K2InScI6 (R3)

K2InScI6 was built from Rb2InBiI6 (R3) by replacing Rb by K, then replacing Bi by Sc.

Structure relaxed by HSE06 in the program VASP. Relaxed separately: r2SCAN (VASP) and the machine-learned potential PET-OMAD-S.

Computing times, on virtual CPUs of a shared Intel Xeon server
Method | k-points | One run
HSE06 (VASP) | 2×2×2 | 6.3 min on 4 CPUs
r2SCAN (VASP) | 4×4×4 | 4.4 min on 2 CPUs
rSCAN (VASP) | 4×4×4 | 11 min on 1 CPU
revM06 (VASP) | 2×2×2 | 3.4 min on 6 CPUs
PET-OMAD-S | n/a | under 1 s on 1 CPU
One run is the wall time to compute the 10-atom cell from scratch, at fixed geometry with those k-points, plus any analysis of its bands, orbitals and charges, which differs between methods. Semilocal runs correct the energies, forces and stresses of HSE06 (VASP) for a coarse k-mesh, and a single run's time leaves them out.

Spin-orbit coupling is left out of the properties listed below, though the crystal holds I. The formation energy's elemental references include the I2 molecule. The HSE06 k-mesh is coarse, which can put its gap about 0.05 eV off.

Property | Method and value
Band gap (eV) | HSE06 gives 2.88, r2SCAN gives 2.07
Formation energy (eV/atom) | HSE06 gives −1.388, r2SCAN gives −1.485, PET-OMAD-S gives −1.295
Volume per atom (Å³) | HSE06 gives 45.72, r2SCAN gives 44.78, PET-OMAD-S gives 42.32
Bulk modulus (GPa) | PET-OMAD-S gives 13
Harmonic-mean electron mass (m_e) | HSE06 gives 0.886, r2SCAN gives 1.111

In HSE06 the gap is indirect; the valence edge is mainly I p and In s; the conduction edge is mainly Sc d. revM06 typically makes a semiconductor's gap 1.3 eV too wide. The hybrid revM06 in the program VASP disagrees on the band gap, giving 4.45 eV.

At 0 K, PET-OMAD-S finds a vibration that is very soft or unstable.

The crystal is trigonal (R3). Its primitive cell in fractional coordinates:
a, b, c = 8.783, 8.783, 8.783 Å; α, β, γ = 58.02°, 58.02°, 58.02°
K 0.9894 0.9894 0.9894
K 0.5004 0.5004 0.5004
In 0.785 0.785 0.785
I 0.9646 0.1696 0.5202
I 0.1696 0.5202 0.9646
I 0.5202 0.9646 0.1696
I 0.4105 0.0802 0.6264
I 0.0802 0.6264 0.4105
I 0.6264 0.4105 0.0802
Sc 0.2925 0.2925 0.2925